Relaxed structures: WO3

Shear strain was applied to WO3 between [100] and [010]. The strain is the decrease of the right angle between them, in hundredths of a radian. Only the atoms relaxed in the strained cells.

WO3 (P21/c), +3.6% shear strain between [100] and [010], relaxed in PBE (VASP):
{"group": "P-1", "cell": {"a": 7.575, "b": 7.717, "c": 7.836, "alpha": 89.95, "beta": 90.0, "gamma": 87.94}, "sites": [["O", "2i", 0.0011, 0.5026, 0.2335], ["O", "2i", 0.0012, 0.9976, 0.2681], ["O", "2i", 0.2329, 0.0035, 0.996], ["O", "2i", 0.2343, 0.5033, 0.5039], ["O", "2i", 0.2482, 0.2428, 0.2648], ["O", "2i", 0.2491, 0.7431, 0.7594], ["O", "2i", 0.2532, 0.7428, 0.2354], ["O", "2i", 0.2543, 0.243, 0.7407], ["O", "2i", 0.2663, 0.4784, 0.0038], ["O", "2i", 0.2676, 0.9785, 0.4962], ["O", "2i", 0.499, 0.5036, 0.7341], ["O", "2i", 0.499, 0.9989, 0.7674], ["W", "2i", 0.2432, 0.9751, 0.7231], ["W", "2i", 0.2447, 0.4749, 0.7767], ["W", "2i", 0.2566, 0.4765, 0.2782], ["W", "2i", 0.258, 0.9767, 0.2216]]}

WO3 (P21/c), +5.4% shear strain between [100] and [010], relaxed in PBE (VASP):
{"group": "P-1", "cell": {"a": 7.577, "b": 7.718, "c": 7.836, "alpha": 89.95, "beta": 90.0, "gamma": 86.91}, "sites": [["O", "2i", 0.0013, 0.5008, 0.2303], ["O", "2i", 0.0014, 0.9988, 0.2705], ["O", "2i", 0.2305, 0.0073, 0.9963], ["O", "2i", 0.2313, 0.5071, 0.5037], ["O", "2i", 0.2505, 0.243, 0.2682], ["O", "2i", 0.2513, 0.7434, 0.7628], ["O", "2i", 0.2524, 0.7431, 0.232], ["O", "2i", 0.2533, 0.2433, 0.7373], ["O", "2i", 0.2696, 0.4749, 0.0035], ["O", "2i", 0.2703, 0.975, 0.4965], ["O", "2i", 0.4989, 0.0008, 0.7697], ["O", "2i", 0.4989, 0.5025, 0.7312], ["W", "2i", 0.2435, 0.9749, 0.7231], ["W", "2i", 0.2442, 0.4748, 0.7768], ["W", "2i", 0.2577, 0.4769, 0.2787], ["W", "2i", 0.2584, 0.977, 0.2212]]}
